Relaxed structures: MgCdSe2

Biaxial strain was applied to MgCdSe2 in the (100) plane. Positive strain is tensile. Indices refer to the conventional cell of the ordered crystal (P-4m2). On the cubic axes of the simpler crystal in which Mg and Cd aren't told apart, (100) is of the type {110}. The atoms and the rest of the lattice relaxed, so that the only stress is the imposed one.

MgCdSe2 (P-4m2), relaxed in LDA (VASP):
{"group": "P-4m2", "cell": {"a": 4.222, "c": 11.826}, "sites": [["Cd", "2g", 0, 0.5, 0.629], ["Mg", "2g", 0, 0.5, 0.1213], ["Se", "1a", 0, 0, 0], ["Se", "1d", 0, 0, 0.5], ["Se", "2f", 0.5, 0.5, 0.2415]]}

MgCdSe2 (P-4m2), -1.5% biaxial strain in the (100) plane, relaxed in r2SCAN (our DFT code):
{"group": "Pmm2", "cell": {"a": 4.214, "b": 4.342, "c": 11.86}, "sites": [["Cd", "1b", 0, 0.5, 0.6283], ["Cd", "1c", 0.5, 0, 0.3681], ["Mg", "1b", 0, 0.5, 0.1187], ["Mg", "1c", 0.5, 0, 0.8784], ["Se", "1a", 0, 0, 0.0016], ["Se", "1a", 0, 0, 0.5016], ["Se", "1d", 0.5, 0.5, 0.2409], ["Se", "1d", 0.5, 0.5, 0.7623]]}

MgCdSe2 (P-4m2), -1.5% biaxial strain in the (100) plane, relaxed in PBEsol (our DFT code):
{"group": "Pmm2", "cell": {"a": 4.196, "b": 4.326, "c": 11.775}, "sites": [["Cd", "1b", 0, 0.5, 0.6274], ["Cd", "1c", 0.5, 0, 0.3691], ["Mg", "1b", 0, 0.5, 0.1196], ["Mg", "1c", 0.5, 0, 0.8773], ["Se", "1a", 0, 0, 0.0017], ["Se", "1a", 0, 0, 0.5016], ["Se", "1d", 0.5, 0.5, 0.2431], ["Se", "1d", 0.5, 0.5, 0.7603]]}

MgCdSe2 (P-4m2), -1.5% biaxial strain in the (100) plane, relaxed in LDA (VASP):
{"group": "Pmm2", "cell": {"a": 4.159, "b": 4.289, "c": 11.649}, "sites": [["Cd", "1b", 0, 0.5, 0.6275], ["Cd", "1c", 0.5, 0, 0.3688], ["Mg", "1b", 0, 0.5, 0.1193], ["Mg", "1c", 0.5, 0, 0.8774], ["Se", "1a", 0, 0, 0.0018], ["Se", "1a", 0, 0, 0.5017], ["Se", "1d", 0.5, 0.5, 0.2427], ["Se", "1d", 0.5, 0.5, 0.7609]]}

MgCdSe2 (P-4m2), -0.75% biaxial strain in the (100) plane, relaxed in r2SCAN (our DFT code):
{"group": "Pmm2", "cell": {"a": 4.246, "b": 4.309, "c": 11.95}, "sites": [["Cd", "1b", 0, 0.5, 0.6291], ["Cd", "1c", 0.5, 0, 0.3692], ["Mg", "1b", 0, 0.5, 0.1196], ["Mg", "1c", 0.5, 0, 0.879], ["Se", "1a", 0, 0, 0.0008], ["Se", "1a", 0, 0, 0.5008], ["Se", "1d", 0.5, 0.5, 0.2403], ["Se", "1d", 0.5, 0.5, 0.7612]]}

MgCdSe2 (P-4m2), -0.75% biaxial strain in the (100) plane, relaxed in PBEsol (our DFT code):
{"group": "Pmm2", "cell": {"a": 4.228, "b": 4.293, "c": 11.864}, "sites": [["Cd", "1b", 0, 0.5, 0.6281], ["Cd", "1c", 0.5, 0, 0.3701], ["Mg", "1b", 0, 0.5, 0.1205], ["Mg", "1c", 0.5, 0, 0.878], ["Se", "1a", 0, 0, 0.0008], ["Se", "1a", 0, 0, 0.5008], ["Se", "1d", 0.5, 0.5, 0.2425], ["Se", "1d", 0.5, 0.5, 0.7591]]}

MgCdSe2 (P-4m2), -0.75% biaxial strain in the (100) plane, relaxed in LDA (VASP):
{"group": "Pmm2", "cell": {"a": 4.191, "b": 4.255, "c": 11.738}, "sites": [["Cd", "1b", 0, 0.5, 0.6283], ["Cd", "1c", 0.5, 0, 0.37], ["Mg", "1b", 0, 0.5, 0.1203], ["Mg", "1c", 0.5, 0, 0.8781], ["Se", "1a", 0, 0, 0.0008], ["Se", "1a", 0, 0, 0.5008], ["Se", "1d", 0.5, 0.5, 0.2421], ["Se", "1d", 0.5, 0.5, 0.7596]]}

MgCdSe2 (P-4m2), +0.75% biaxial strain in the (100) plane, relaxed in r2SCAN (our DFT code):
{"group": "Pmm2", "cell": {"a": 4.248, "b": 4.31, "c": 12.131}, "sites": [["Cd", "1b", 0, 0.5, 0.6289], ["Cd", "1c", 0.5, 0, 0.3695], ["Mg", "1b", 0, 0.5, 0.1199], ["Mg", "1c", 0.5, 0, 0.8788], ["Se", "1a", 0, 0, 0.0007], ["Se", "1a", 0, 0, 0.5007], ["Se", "1d", 0.5, 0.5, 0.2408], ["Se", "1d", 0.5, 0.5, 0.7607]]}

MgCdSe2 (P-4m2), +0.75% biaxial strain in the (100) plane, relaxed in PBEsol (our DFT code):
{"group": "Pmm2", "cell": {"a": 4.229, "b": 4.292, "c": 12.044}, "sites": [["Cd", "1b", 0, 0.5, 0.6279], ["Cd", "1c", 0.5, 0, 0.3705], ["Mg", "1b", 0, 0.5, 0.1209], ["Mg", "1c", 0.5, 0, 0.8778], ["Se", "1a", 0, 0, 0.0007], ["Se", "1a", 0, 0, 0.5007], ["Se", "1d", 0.5, 0.5, 0.243], ["Se", "1d", 0.5, 0.5, 0.7585]]}

MgCdSe2 (P-4m2), +0.75% biaxial strain in the (100) plane, relaxed in LDA (VASP):
{"group": "Pmm2", "cell": {"a": 4.191, "b": 4.254, "c": 11.915}, "sites": [["Cd", "1b", 0, 0.5, 0.628], ["Cd", "1c", 0.5, 0, 0.3703], ["Mg", "1b", 0, 0.5, 0.1207], ["Mg", "1c", 0.5, 0, 0.8778], ["Se", "1a", 0, 0, 0.0008], ["Se", "1a", 0, 0, 0.5008], ["Se", "1d", 0.5, 0.5, 0.2426], ["Se", "1d", 0.5, 0.5, 0.7589]]}

MgCdSe2 (P-4m2), +1.5% biaxial strain in the (100) plane, relaxed in r2SCAN (our DFT code):
{"group": "Pmm2", "cell": {"a": 4.219, "b": 4.342, "c": 12.221}, "sites": [["Cd", "1b", 0, 0.5, 0.628], ["Cd", "1c", 0.5, 0, 0.3689], ["Mg", "1b", 0, 0.5, 0.1194], ["Mg", "1c", 0.5, 0, 0.8781], ["Se", "1a", 0, 0, 0.0014], ["Se", "1a", 0, 0, 0.5014], ["Se", "1d", 0.5, 0.5, 0.2417], ["Se", "1d", 0.5, 0.5, 0.7611]]}

MgCdSe2 (P-4m2), +1.5% biaxial strain in the (100) plane, relaxed in PBEsol (our DFT code):
{"group": "Pmm2", "cell": {"a": 4.2, "b": 4.324, "c": 12.133}, "sites": [["Cd", "1b", 0, 0.5, 0.627], ["Cd", "1c", 0.5, 0, 0.3699], ["Mg", "1b", 0, 0.5, 0.1204], ["Mg", "1c", 0.5, 0, 0.877], ["Se", "1a", 0, 0, 0.0014], ["Se", "1a", 0, 0, 0.5014], ["Se", "1d", 0.5, 0.5, 0.2439], ["Se", "1d", 0.5, 0.5, 0.759]]}

MgCdSe2 (P-4m2), +1.5% biaxial strain in the (100) plane, relaxed in LDA (VASP):
{"group": "Pmm2", "cell": {"a": 4.16, "b": 4.286, "c": 12.004}, "sites": [["Cd", "1b", 0, 0.5, 0.6271], ["Cd", "1c", 0.5, 0, 0.3696], ["Mg", "1b", 0, 0.5, 0.1202], ["Mg", "1c", 0.5, 0, 0.8771], ["Se", "1a", 0, 0, 0.0015], ["Se", "1a", 0, 0, 0.5015], ["Se", "1d", 0.5, 0.5, 0.2437], ["Se", "1d", 0.5, 0.5, 0.7594]]}

MgCdSe2 (P-4m2), +1.5% biaxial strain in the (100) plane, other dimensions held, relaxed in r2SCAN (our DFT code):
{"group": "Pmm2", "cell": {"a": 4.278, "b": 4.342, "c": 12.221}, "sites": [["Cd", "1b", 0, 0.5, 0.6287], ["Cd", "1c", 0.5, 0, 0.3697], ["Mg", "1b", 0, 0.5, 0.1201], ["Mg", "1c", 0.5, 0, 0.8787], ["Se", "1a", 0, 0, 0.0007], ["Se", "1a", 0, 0, 0.5007], ["Se", "1d", 0.5, 0.5, 0.2411], ["Se", "1d", 0.5, 0.5, 0.7603]]}

MgCdSe2 (P-4m2), +1.5% biaxial strain in the (100) plane, other dimensions held, relaxed in PBEsol (our DFT code):
{"group": "Pmm2", "cell": {"a": 4.26, "b": 4.324, "c": 12.133}, "sites": [["Cd", "1b", 0, 0.5, 0.6277], ["Cd", "1c", 0.5, 0, 0.3708], ["Mg", "1b", 0, 0.5, 0.1211], ["Mg", "1c", 0.5, 0, 0.8776], ["Se", "1a", 0, 0, 0.0007], ["Se", "1a", 0, 0, 0.5007], ["Se", "1d", 0.5, 0.5, 0.2434], ["Se", "1d", 0.5, 0.5, 0.7581]]}

MgCdSe2 (P-4m2), +1.5% biaxial strain in the (100) plane, other dimensions held, relaxed in LDA (VASP):
{"group": "Pmm2", "cell": {"a": 4.222, "b": 4.286, "c": 12.004}, "sites": [["Cd", "1b", 0, 0.5, 0.6278], ["Cd", "1c", 0.5, 0, 0.3706], ["Mg", "1b", 0, 0.5, 0.1211], ["Mg", "1c", 0.5, 0, 0.8776], ["Se", "1a", 0, 0, 0.0007], ["Se", "1a", 0, 0, 0.5007], ["Se", "1d", 0.5, 0.5, 0.2431], ["Se", "1d", 0.5, 0.5, 0.7584]]}
